Relaxed structures: Pt2Si

In Pt2Si, every Pt atom was replaced by Co, Ni or Ge. Each began in the structure of Pt2Si, and the atoms and the lattice relaxed within its symmetry.

Ge2Si (Fm-3m), held on the lattice of Pt2Si, relaxed in PBE:
{"group": "Fm-3m", "cell": {"a": 5.74}, "sites": [["Ge", "8c", 0.25, 0.25, 0.25], ["Si", "4a", 0, 0, 0]]}
